Relaxed structures: CuSiO3

In CuSiO3, one O atom in 18 (2-fold site) was replaced by P, Cl or Se. All runs used one cell of 30 atoms, in which the atoms and the lattice relaxed.

P substituting for O (2-fold site) in CuSiO3 (Pmma), 1 in 18, spin-polarized, not the ground state, relaxed in r2SCAN+D3(BJ):
30
Lattice="0 2.8806 -4.8829 0 -5.773 -4.8906 -8.4497 0 0" pbc="T T T"
Si -6.337 -1.356 -7.836
O -2.112 -2.898 -7.673
O -6.337 0.082 -7.028
Si -2.112 -1.444 -6.851
Si -2.112 -4.338 -6.83
P -6.337 -2.905 -6.316
O -3.441 -4.348 -5.902
O -0.784 -4.348 -5.902
O -3.442 -1.441 -5.93
O -0.783 -1.441 -5.93
O -3.453 1.45 -5.923
O -0.772 1.45 -5.923
Cu -8.382 -2.89 -4.978
Cu -4.292 -2.89 -4.978
Cu -4.21 0.002 -4.923
Cu -0.015 0.002 -4.923
O -7.703 -1.43 -3.905
O -4.971 -1.43 -3.905
O -7.675 1.421 -3.89
O -5 1.421 -3.89
O -7.697 -4.33 -3.848
O -4.977 -4.33 -3.848
Si -6.337 -1.438 -3.033
Si -6.337 1.34 -2.97
O -2.112 -2.877 -2.798
O -2.112 0.005 -2.793
O -6.337 -0.085 -2.136
Si -2.112 -1.437 -1.952
Cu -8.438 -0.005 -0.006
Cu -4.237 -0.005 -0.006

P substituting for O (2-fold site) in CuSiO3 (Pmma), 1 in 18, spin-polarized, not the ground state, relaxed in rVV10:
30
Lattice="0 2.9297 -4.9334 0 -5.8809 -4.9468 -8.5297 0 0" pbc="T T T"
Si -6.397 -1.387 -7.904
O -2.132 -2.951 -7.755
O -6.397 0.077 -7.104
Si -2.132 -4.418 -6.914
Si -2.132 -1.461 -6.938
P -6.397 -2.968 -6.376
O -3.481 -4.436 -5.98
O -0.783 -4.436 -5.98
O -3.482 -1.456 -6.016
O -0.783 -1.456 -6.016
O -3.494 1.477 -6
O -0.771 1.477 -6
Cu -8.439 -2.95 -5.056
Cu -4.355 -2.95 -5.056
Cu -4.242 0.003 -4.974
Cu -0.023 0.003 -4.974
Cu -8.525 2.92 -4.93
Cu -4.269 2.92 -4.93
O -7.778 -4.429 -3.862
O -5.016 -4.429 -3.862
O -7.78 -1.458 -3.943
O -5.015 -1.458 -3.943
O -7.761 1.442 -3.904
O -5.033 1.442 -3.904
Si -6.397 -1.468 -3.06
Si -6.397 1.351 -2.992
O -2.132 -2.918 -2.844
O -2.132 0.01 -2.829
O -6.397 -0.094 -2.154
Si -2.132 -1.459 -1.986

P substituting for O (2-fold site) in CuSiO3 (Pmma), 1 in 18, spin-polarized, not the ground state, relaxed in r2SCAN+rVV10:
30
Lattice="0 2.8834 -4.877 0 -5.7774 -4.8839 -8.4279 0 0" pbc="T T T"
Si -6.321 -1.355 -7.819
O -2.107 -2.9 -7.674
O -6.321 0.083 -7.009
Si -2.107 -1.445 -6.851
Si -2.107 -4.341 -6.83
P -6.321 -2.906 -6.298
O -3.435 -4.351 -5.899
O -0.779 -4.351 -5.899
O -3.436 -1.442 -5.928
O -0.778 -1.442 -5.928
O -3.449 1.451 -5.923
O -0.765 1.451 -5.923
Cu -8.368 -2.892 -4.965
Cu -4.274 -2.892 -4.965
Cu -4.199 0.002 -4.918
Cu -0.015 0.002 -4.918
O -7.688 -1.43 -3.893
O -4.953 -1.43 -3.893
O -7.659 1.422 -3.881
O -4.983 1.422 -3.881
O -7.683 -4.333 -3.836
O -4.959 -4.333 -3.836
Si -6.321 -1.439 -3.02
Si -6.321 1.341 -2.96
O -2.107 -2.88 -2.807
O -2.107 0.005 -2.801
O -6.321 -0.084 -2.123
Si -2.107 -1.439 -1.959
Cu -8.416 -0.005 -0.007
Cu -4.226 -0.005 -0.007

Cl substituting for O (2-fold site) in CuSiO3 (Pmma), 1 in 18, spin-polarized, not the ground state, relaxed in r2SCAN+D3(BJ):
30
Lattice="0 2.8839 -4.7716 0 -5.7662 -4.7706 -8.7219 0 0" pbc="T T T"
Si -6.541 -1.265 -7.75
O -2.18 -2.887 -7.53
O -6.541 0.065 -6.807
Si -2.18 -4.326 -6.672
Si -2.18 -1.441 -6.688
Cl -6.541 -2.898 -6.3
O -3.515 -4.324 -5.758
O -0.846 -4.324 -5.758
O -3.516 -1.434 -5.782
O -0.845 -1.434 -5.782
O -3.527 1.435 -5.792
O -0.834 1.435 -5.792
Cu -4.316 -0.002 -4.795
Cu -0.045 -0.002 -4.795
Cu -4.198 -2.875 -4.68
Cu -0.163 -2.875 -4.68
O -7.904 -4.344 -3.761
O -5.179 -4.344 -3.761
O -7.891 -1.43 -3.815
O -5.192 -1.43 -3.815
O -7.898 1.448 -3.797
O -5.185 1.448 -3.797
Si -6.541 1.263 -3.002
Si -6.541 -1.434 -2.935
O -2.18 -2.882 -2.784
O -2.18 0.003 -2.76
O -6.541 -0.049 -2.035
Si -2.18 -1.44 -1.915
Cu -4.327 -0.004 -0.027
Cu -0.034 -0.004 -0.027

Cl substituting for O (2-fold site) in CuSiO3 (Pmma), 1 in 18, spin-polarized, not the ground state, relaxed in rVV10:
30
Lattice="0 2.9378 -4.8384 0 -5.8738 -4.8374 -8.8632 0 0" pbc="T T T"
Si -6.647 -1.283 -7.872
O -2.216 -2.943 -7.607
O -6.647 0.07 -6.928
Si -2.216 -1.469 -6.768
Si -2.216 -4.406 -6.747
Cl -6.647 -2.954 -6.405
O -3.574 -1.463 -5.86
O -0.858 -1.463 -5.86
O -3.585 1.463 -5.868
O -0.846 1.463 -5.868
O -3.571 -4.403 -5.828
O -0.86 -4.403 -5.828
Cu -4.386 -0.003 -4.865
Cu -0.046 -0.003 -4.865
Cu -4.267 -2.928 -4.747
Cu -0.164 -2.928 -4.747
O -8.017 -1.459 -3.879
O -5.278 -1.459 -3.879
O -8.025 1.475 -3.854
O -5.27 1.475 -3.854
O -8.03 -4.423 -3.816
O -5.265 -4.423 -3.816
Si -6.647 1.283 -3.06
Si -6.647 -1.462 -2.995
O -2.216 -2.936 -2.794
O -2.216 0.005 -2.769
O -6.647 -0.054 -2.093
Si -2.216 -1.466 -1.926
Cu -4.401 -0.004 -0.031
Cu -0.03 -0.004 -0.031

Cl substituting for O (2-fold site) in CuSiO3 (Pmma), 1 in 18, spin-polarized, not the ground state, relaxed in r2SCAN+rVV10:
30
Lattice="0 2.8858 -4.7667 0 -5.7696 -4.7654 -8.6806 0 0" pbc="T T T"
Si -6.51 -1.265 -7.731
O -2.17 -2.889 -7.537
O -6.51 0.065 -6.785
Si -2.17 -4.328 -6.677
Si -2.17 -1.442 -6.693
Cl -6.51 -2.899 -6.28
O -3.504 -4.326 -5.761
O -0.836 -4.326 -5.761
O -3.505 -1.435 -5.785
O -0.835 -1.435 -5.785
O -3.517 1.436 -5.796
O -0.824 1.436 -5.796
Cu -4.296 -0.002 -4.79
Cu -0.045 -0.002 -4.79
Cu -4.17 -2.876 -4.671
Cu -0.17 -2.876 -4.671
O -7.86 -1.431 -3.8
O -5.161 -1.431 -3.8
O -7.867 1.449 -3.785
O -5.154 1.449 -3.785
O -7.874 -4.346 -3.748
O -5.147 -4.346 -3.748
Si -6.51 1.264 -2.988
Si -6.51 -1.435 -2.919
O -2.17 -2.884 -2.796
O -2.17 0.003 -2.773
O -6.51 -0.048 -2.018
Si -2.17 -1.441 -1.925
Cu -4.307 -0.004 -0.028
Cu -0.033 -0.004 -0.028

Se substituting for O (2-fold site) in CuSiO3 (Pmma), 1 in 18, spin-polarized, not the ground state, relaxed in r2SCAN+D3(BJ):
30
Lattice="0 2.8773 -4.9475 0 -5.7713 -4.9576 -8.7278 0 0" pbc="T T T"
Si -6.546 -1.337 -8.05
O -2.182 -2.896 -7.678
O -6.546 0.074 -7.21
Si -2.182 -1.441 -6.857
Si -2.182 -4.337 -6.838
Se -6.546 -2.915 -6.494
O -3.512 -4.349 -5.914
O -0.852 -4.349 -5.914
O -3.514 -1.435 -5.944
O -0.85 -1.435 -5.944
O -3.53 1.447 -5.948
O -0.834 1.447 -5.948
Cu -4.332 -2.888 -4.973
Cu -0.032 -2.888 -4.973
Cu -4.349 -0.003 -5
Cu -0.015 -0.003 -5
O -7.91 -4.333 -3.966
O -5.182 -4.333 -3.966
O -7.913 -1.43 -4.02
O -5.179 -1.43 -4.02
O -7.886 1.418 -4.025
O -5.206 1.418 -4.025
Si -6.546 -1.441 -3.154
Si -6.546 1.312 -3.127
O -2.182 -2.874 -2.75
O -2.182 0.007 -2.742
O -6.546 -0.08 -2.26
Si -2.182 -1.434 -1.905
Cu -8.726 -0.003 -0.013
Cu -4.366 -0.003 -0.013

Se substituting for O (2-fold site) in CuSiO3 (Pmma), 1 in 18, spin-polarized, not the ground state, relaxed in rVV10:
30
Lattice="0 2.9253 -5.0178 0 -5.8716 -5.0304 -8.8129 0 0" pbc="T T T"
Si -6.61 -1.36 -8.163
O -2.203 -2.948 -7.782
O -6.61 0.074 -7.322
Si -2.203 -1.467 -6.958
Si -2.203 -4.414 -6.939
Se -6.61 -2.969 -6.59
O -3.553 -4.427 -6.01
O -0.853 -4.427 -6.01
O -3.556 -1.461 -6.044
O -0.85 -1.461 -6.044
O -3.574 1.471 -6.048
O -0.833 1.471 -6.048
Cu -4.39 -0.004 -5.073
Cu -0.016 -0.004 -5.073
Cu -4.363 -2.939 -5.037
Cu -0.043 -2.939 -5.037
O -7.997 -1.457 -4.071
O -5.222 -1.457 -4.071
O -7.973 1.44 -4.07
O -5.246 1.44 -4.07
O -7.997 -4.408 -4.01
O -5.223 -4.408 -4.01
Si -6.61 -1.466 -3.199
Si -6.61 1.331 -3.173
O -2.203 -2.922 -2.785
O -2.203 0.009 -2.777
O -6.61 -0.084 -2.302
Si -2.203 -1.458 -1.936
Cu -4.407 -0.004 -0.011
Cu 0 -0.004 -0.011

Se substituting for O (2-fold site) in CuSiO3 (Pmma), 1 in 18, spin-polarized, not the ground state, relaxed in r2SCAN+rVV10:
30
Lattice="0 2.8801 -4.9339 0 -5.7748 -4.9427 -8.6982 0 0" pbc="T T T"
Si -6.524 -1.336 -8.015
O -2.175 -2.898 -7.674
O -6.524 0.075 -7.173
Si -2.175 -1.442 -6.852
Si -2.175 -4.34 -6.832
Se -6.524 -2.915 -6.46
O -3.504 -4.352 -5.906
O -0.845 -4.352 -5.906
O -3.505 -1.436 -5.935
O -0.844 -1.436 -5.935
O -3.523 1.448 -5.943
O -0.826 1.448 -5.943
Cu -4.31 -2.889 -4.952
Cu -0.039 -2.889 -4.952
Cu -4.334 -0.003 -4.986
Cu -0.015 -0.003 -4.986
O -7.892 -1.43 -3.997
O -5.155 -1.43 -3.997
O -7.864 1.419 -4.006
O -5.183 1.419 -4.006
O -7.889 -4.335 -3.944
O -5.158 -4.335 -3.944
Si -6.524 -1.44 -3.131
Si -6.524 1.314 -3.107
O -2.175 -2.877 -2.76
O -2.175 0.007 -2.753
O -6.524 -0.079 -2.236
Si -2.175 -1.436 -1.914
Cu -8.696 -0.003 -0.014
Cu -4.351 -0.003 -0.014
